Relaxed structures: Mg3ZnO4

One point defect at a time was put into strained Mg3ZnO4: O vacancy (next to 4 Mg and 2 Zn); Zn vacancy; Mg-on-Zn antisite. The perfect cell has 32 atoms. Its lattice was held, and the atoms relaxed.

Mg3ZnO4 (Cmmm), under -1% of biaxial strain in the (001) plane ({110} on the underlying cubic axes), relaxed in PBEsol (VASP):
{"group": "Cmmm", "cell": {"a": 5.911, "b": 8.366, "c": 3.009}, "sites": [["Mg", "2a", 0, 0, 0], ["Mg", "4f", 0.25, 0.25, 0.5], ["O", "4h", 0.2447, 0, 0.5], ["O", "4i", 0, 0.2473, 0], ["Zn", "2b", 0, 0.5, 0]]}

A neutral O vacancy (next to 4 Mg and 2 Zn) in Mg3ZnO4 (Cmmm), under -1% of biaxial strain in the (001) plane ({110} on the underlying cubic axes), 32-atom cell, relaxed in PBEsol (VASP):
{"group": "Fmm2", "cell": {"a": 6.018, "b": 16.732, "c": 11.822}, "sites": [["Mg", "8b", 0.25, 0.25, 0.0022], ["Mg", "8c", 0, 0.1218, 0.1244], ["Mg", "8c", 0, 0.1241, 0.8773], ["Mg", "8c", 0, 0.125, 0.626], ["Mg", "8c", 0, 0.1295, 0.3758], ["Mg", "8d", 0.2454, 0, 0.745], ["O", "4a", 0, 0, 0.1321], ["O", "4a", 0, 0, 0.6304], ["O", "4a", 0, 0, 0.8735], ["O", "8c", 0, 0.2487, 0.8789], ["O", "8c", 0, 0.2497, 0.1245], ["O", "16e", 0.2487, 0.1231, 0.2525], ["O", "16e", 0.2492, 0.1271, 0.5015], ["Zn", "8b", 0.25, 0.25, 0.2503], ["Zn", "8d", 0.2159, 0, 0.4835]]}

A neutral Zn vacancy in Mg3ZnO4 (Cmmm), under -1% of biaxial strain in the (001) plane ({110} on the underlying cubic axes), 32-atom cell, spin-polarized, relaxed in PBEsol (VASP):
{"group": "Fmmm", "cell": {"a": 6.018, "b": 11.822, "c": 16.732}, "sites": [["Mg", "8h", 0, 0.2419, 0.5], ["Mg", "8i", 0, 0, 0.2487], ["Mg", "32p", 0.2448, 0.1222, 0.3775], ["O", "8i", 0, 0, 0.1253], ["O", "8i", 0, 0, 0.3683], ["O", "16k", 0.25, 0.1234, 0.25], ["O", "16m", 0, 0.2493, 0.3742], ["O", "16o", 0.2339, 0.1329, 0], ["Zn", "4a", 0, 0, 0], ["Zn", "8c", 0, 0.25, 0.25]]}

A neutral Mg-on-Zn antisite in Mg3ZnO4 (Cmmm), under -1% of biaxial strain in the (001) plane ({110} on the underlying cubic axes), 32-atom cell, relaxed in PBEsol (VASP):
{"group": "Fmmm", "cell": {"a": 6.018, "b": 11.822, "c": 16.732}, "sites": [["Mg", "4b", 0, 0, 0.5], ["Mg", "8h", 0, 0.2482, 0], ["Mg", "8i", 0, 0, 0.2507], ["Mg", "32p", 0.2498, 0.125, 0.1251], ["O", "8i", 0, 0, 0.1265], ["O", "8i", 0, 0, 0.3752], ["O", "16k", 0.25, 0.1223, 0.25], ["O", "16m", 0, 0.2496, 0.1237], ["O", "16o", 0.2466, 0.1264, 0.5], ["Zn", "4a", 0, 0, 0], ["Zn", "8c", 0, 0.25, 0.25]]}
